Relaxed structures: CuAlO2

In CuAlO2, every Al atom was replaced by Sc, In, Au or Tl. Each began in the structure of CuAlO2, and the atoms and the lattice relaxed within its symmetry.

CuScO2 (R-3m), relaxed in PBE (doubtful):
{"group": "R-3m", "cell": {"a": 3.244, "c": 17.145}, "sites": [["Cu", "3a", 0, 0, 0], ["O", "6c", 0, 0, 0.1073], ["Sc", "3b", 0, 0, 0.5]]}

CuTlO2 (R-3m), relaxed in PBE:
{"group": "R-3m", "cell": {"a": 3.555, "c": 17.657}, "sites": [["Cu", "3a", 0, 0, 0], ["O", "6c", 0, 0, 0.1028], ["Tl", "3b", 0, 0, 0.5]]}
